Relaxed structures: In2GaAlO6

Hydrostatic pressure was applied to In2GaAlO6. The atoms and the lattice relaxed at each pressure.

In2GaAlO6 (R3), at 2.5 GPa, relaxed in PBE:
{"group": "R3", "cell": {"a": 5.24, "c": 13.684}, "sites": [["Al", "3a", 0, 0, 0.649], ["Ga", "3a", 0, 0, 0.1458], ["In", "3a", 0, 0, 0.3651], ["In", "3a", 0, 0, 0.8678], ["O", "9b", 0.0057, 0.6157, 0.9136], ["O", "9b", 0.0218, 0.3976, 0.4105]]}

In2GaAlO6 (R3), at 5 GPa, relaxed in PBE:
{"group": "R3", "cell": {"a": 5.222, "c": 13.584}, "sites": [["Al", "3a", 0, 0, 0.3509], ["Ga", "3a", 0, 0, 0.854], ["In", "3a", 0, 0, 0.1314], ["In", "3a", 0, 0, 0.6339], ["O", "9b", 0.0574, 0.7185, 0.4202], ["O", "9b", 0.065, 0.355, 0.9231]]}

In2GaAlO6 (R3), at 7.5 GPa, relaxed in PBE:
{"group": "R3", "cell": {"a": 5.205, "c": 13.487}, "sites": [["Al", "3a", 0, 0, 0.6492], ["Ga", "3a", 0, 0, 0.1462], ["In", "3a", 0, 0, 0.367], ["In", "3a", 0, 0, 0.8694], ["O", "9b", 0.0055, 0.614, 0.9128], ["O", "9b", 0.0215, 0.399, 0.4099]]}

In2GaAlO6 (R3), at 10 GPa, relaxed in PBE:
{"group": "R3", "cell": {"a": 5.189, "c": 13.395}, "sites": [["Al", "3a", 0, 0, 0.3508], ["Ga", "3a", 0, 0, 0.8536], ["In", "3a", 0, 0, 0.1298], ["In", "3a", 0, 0, 0.632], ["O", "9b", 0.0588, 0.7201, 0.4209], ["O", "9b", 0.0663, 0.3546, 0.9237]]}
